Relaxed structures: V3Al

One point defect at a time was put into V3Al: Al vacancy; V vacancy. The perfect cell has 32 atoms. Its lattice was held, and the atoms relaxed.

A neutral Al vacancy in V3Al (Pm-3n), 32-atom cell, relaxed in PBE (Quantum ESPRESSO):
{"group": "Im-3", "cell": {"a": 9.617}, "sites": [["Al", "6b", 0, 0, 0.5], ["Al", "8c", 0.25, 0.25, 0.25], ["V", "24g", 0, 0.1218, 0.2513], ["V", "24g", 0, 0.3714, 0.2496]]}

A neutral V vacancy in V3Al (Pm-3n), 32-atom cell, relaxed in PBE (Quantum ESPRESSO):
{"group": "I-4m2", "cell": {"a": 9.617, "c": 9.617}, "sites": [["Al", "8i", 0, 0.2471, 0.8674], ["Al", "8i", 0, 0.2571, 0.3741], ["V", "2a", 0, 0, 0], ["V", "2b", 0, 0, 0.5], ["V", "2d", 0, 0.5, 0.75], ["V", "4e", 0, 0, 0.2651], ["V", "4f", 0, 0.5, 0.5125], ["V", "16j", 0.1201, 0.2422, 0.1177], ["V", "16j", 0.1316, 0.2505, 0.6214]]}
